Computed properties of In4ClBr3 (Cmmm)

In4ClBr3 was modelled from Tl4ClBr3 (Cmmm; itself made from TlBr by substitution) by replacing Tl by In.

Method
The geometry is from PBE (GPAW, 550 eV cutoff) under symmetry constraints. Single-point runs followed with the hybrid HSE06@PBE (GPAW). Values from the machine-learned potential PET-MAD-S 1.6 follow a separate relaxation.

Computing times, on virtual CPUs of a shared server
Method | k-points | One run
PBE (GPAW) | 4×4×7 | 3.3 min on 2 CPUs
HSE06@PBE (GPAW) | 2×2×4 | 2.9 min on 2 CPUs
PET-MAD-S 1.6 | n/a | under 1 s on 1 CPU
One run is the wall time to compute the 8-atom cell from scratch, at fixed geometry with those k-points, plus any analysis of its bands, orbitals and charges, which differs between methods.

A machine-learned potential finds that this structure, once disturbed, distorts and gains at least 22 meV per atom. The formation energy's elemental references include the Br2 molecule.

Structure
The crystal is orthorhombic (Cmmm). Its primitive cell in JSON:
{"lattice_angstrom": [[3.9528, -7.9173, 0.0], [3.9528, 7.9173, 0.0], [0.0, 0.0, 3.9594]], "species": ["Cl", "Br", "Br", "Br", "In", "In", "In", "In"], "fractional": [[0.0, 0.0, 0.5], [0.7476, 0.2524, 0.5], [0.2524, 0.7476, 0.5], [0.5, 0.5, 0.5], [0.88, 0.6353, 0.0], [0.3647, 0.12, 0.0], [0.6353, 0.88, 0.0], [0.12, 0.3647, 0.0]]}

Properties
Method | Band gap (eV) | Formation energy (eV/atom) | Volume per atom (Å³)
PBE | 1.07 | −0.722 | 30.98
HSE06@PBE | 1.64 | n/a | n/a
PET-MAD-S 1.6 | n/a | −0.841 | 30.49

In PBE the gap is direct; the valence edge is mainly Br p and In s; the conduction edge is mainly In p.

Stability
At 0 K, PET-MAD-S 1.6 finds it unstable, with imaginary vibration at the zone centre (down to 36i cm⁻¹).